Relaxed structures: Ti2CoAl

In Ti2CoAl, one Ti atom in 18 (3-fold site) was replaced by V or Ta. All runs used one cell of 36 atoms, in which the atoms and the lattice relaxed.

Ti2CoAl (Cm), spin-polarized, relaxed in PBEsol:
{"group": "Cm", "cell": {"a": 4.931, "b": 2.846, "c": 8.467, "beta": 101.18}, "sites": [["Al", "2a", 0.2597, 0.5, 0.279], ["Co", "2a", 0.0015, 0.5, 0.5044], ["Ti", "2a", 0.2408, 0, 0.7223], ["Ti", "2a", 0.4981, 0.5, 0.9943]]}

V substituting for Ti (3-fold site) in Ti2CoAl (Cm), 1 in 18, spin-polarized, relaxed in PBEsol:
36
Lattice="-4.2557 7.3837 0.0084 -4.2557 -7.3837 -0.0084 -4.2557 0.8299 8.2975" pbc="T T T"
Ti -8.511 0 0.042
Ti -5.68 -0.008 0.042
Ti -2.832 -0.008 0.042
Ti -5.683 -4.926 0.059
Ti -7.094 -2.456 0.06
Ti -4.256 -2.454 0.067
Ti -7.084 2.457 0.068
Ti -4.256 2.47 0.058
Ti -5.673 4.927 0.069
V -8.511 -1.634 2.169
Ti -5.667 -6.58 2.309
Ti -7.102 -4.082 2.322
Ti -4.256 -4.103 2.304
Ti -5.69 -1.639 2.321
Ti -2.822 -1.639 2.321
Ti -7.1 0.803 2.317
Ti -4.256 0.823 2.283
Ti -5.665 3.301 2.33
Co -5.663 -3.279 4.134
Co -8.511 -3.185 4.07
Co -9.853 -0.865 4.064
Co -7.17 -0.865 4.064
Co -4.256 -0.821 4.113
Co -8.511 1.656 4.13
Co -5.676 1.651 4.117
Co -2.835 1.651 4.117
Co -7.104 4.104 4.142
Al -7.097 -2.453 5.993
Al -8.511 -0.001 5.984
Al -5.694 -0.005 5.956
Al -9.932 2.466 6.003
Al -7.091 2.466 6.003
Al -4.256 2.494 5.97
Al -8.511 4.934 6.007
Al -5.67 4.931 6.001
Al -7.073 7.378 5.964

Ta substituting for Ti (3-fold site) in Ti2CoAl (Cm), 1 in 18, spin-polarized, relaxed in PBEsol:
36
Lattice="-4.2692 7.4239 0.0177 -4.2692 -7.4239 -0.0177 -4.2692 0.8448 8.3196" pbc="T T T"
Ti -4.269 -7.377 0.02
Ti -7.079 -2.496 0.027
Ti -1.459 -2.496 0.027
Ti -4.269 -2.446 0.036
Ti -5.714 -0.017 0.056
Ti -2.825 -0.017 0.056
Ti -7.088 2.461 0.051
Ti -4.269 2.497 0.064
Ti -1.45 2.461 0.051
Ti -4.269 -4.121 2.239
Ta -8.538 -1.643 2.199
Ti -5.7 -6.58 2.325
Ti -7.109 -4.128 2.329
Ti -5.677 -1.648 2.334
Ti -2.861 -1.648 2.334
Ti -7.108 0.844 2.343
Ti -4.269 0.829 2.27
Ti -5.699 3.296 2.347
Co -5.667 -3.311 4.114
Co -7.125 -0.814 4.121
Co -4.269 -0.789 4.13
Co -8.538 1.69 4.135
Co -5.673 1.653 4.138
Co -2.865 1.653 4.138
Co -7.141 4.113 4.132
Co -4.269 4.145 4.132
Co -5.683 6.61 4.139
Al -7.115 -2.466 5.979
Al -8.538 0.024 5.999
Al -5.697 0.012 6.004
Al -9.962 2.483 6.012
Al -7.115 2.483 6.012
Al -4.269 2.501 6.007
Al -8.538 4.965 6.005
Al -5.693 4.958 5.997
Al -7.111 7.436 6.021
